Relaxed structures: SnSSe

Sheets with different numbers of (0001) layers were taken from layered SnSSe, stacked as in the bulk. Each sheet stands free in vacuum, and its atoms and in-plane lattice relaxed.

A sheet of SnSSe (P3m1), 5 layers, relaxed in PBE+D3(BJ) (VASP):
15
Lattice="3.7519 0 0 -1.876 3.2493 0 0 0 39.6953" pbc="T T F"
Se 0 0 6.447
Sn 1.876 1.083 8.065
S 0 2.166 9.525
Se 0 0 12.379
Sn 1.876 1.083 13.994
S 0 2.166 15.453
Se 0 0 18.313
Sn 1.876 1.083 19.928
S 0 2.166 21.387
Se 0 0 24.242
Sn 1.876 1.083 25.857
S 0 2.166 27.316
Se 0 0 30.159
Sn 1.876 1.083 31.776
S 0 2.166 33.236
